Relaxed structures: ZnCdSi2As4

In ZnCdSi2As4, every Zn atom was replaced by Be or Mg. Each began in the structure of ZnCdSi2As4, and the atoms and the lattice relaxed within its symmetry.

ZnCdSi2As4 (I-4), relaxed in r2SCANh (VASP):
{"group": "I-4", "cell": {"a": 5.741, "c": 10.946}, "sites": [["As", "8g", 0.2224, 0.2608, 0.3799], ["Cd", "2d", 0, 0.5, 0.75], ["Si", "2b", 0, 0, 0.5], ["Si", "2c", 0, 0.5, 0.25], ["Zn", "2a", 0, 0, 0]]}

ZnCdSi2As4 (I-4), relaxed in PBEsol+D3 (SIESTA):
{"group": "I-4", "cell": {"a": 5.699, "c": 10.908}, "sites": [["As", "8g", 0.2274, 0.2605, 0.3799], ["Cd", "2d", 0, 0.5, 0.75], ["Si", "2b", 0, 0, 0.5], ["Si", "2c", 0, 0.5, 0.25], ["Zn", "2a", 0, 0, 0]]}

BeCdSi2As4 (I-4), relaxed in PBEsol (VASP):
{"group": "I-4", "cell": {"a": 5.575, "c": 10.919}, "sites": [["As", "8g", 0.2257, 0.2589, 0.1146], ["Be", "2a", 0, 0, 0], ["Cd", "2d", 0, 0.5, 0.75], ["Si", "2b", 0, 0, 0.5], ["Si", "2c", 0, 0.5, 0.25]]}

MgCdSi2As4 (I-4), relaxed in r2SCANh (VASP):
{"group": "I-4", "cell": {"a": 5.896, "c": 10.803}, "sites": [["As", "8g", 0.2111, 0.2537, 0.3772], ["Cd", "2d", 0, 0.5, 0.75], ["Mg", "2a", 0, 0, 0], ["Si", "2b", 0, 0, 0.5], ["Si", "2c", 0, 0.5, 0.25]]}

MgCdSi2As4 (I-4), relaxed in PBEsol+D3 (SIESTA):
{"group": "I-4", "cell": {"a": 5.878, "c": 10.711}, "sites": [["As", "8g", 0.2148, 0.2521, 0.3765], ["Cd", "2d", 0, 0.5, 0.75], ["Mg", "2a", 0, 0, 0], ["Si", "2b", 0, 0, 0.5], ["Si", "2c", 0, 0.5, 0.25]]}
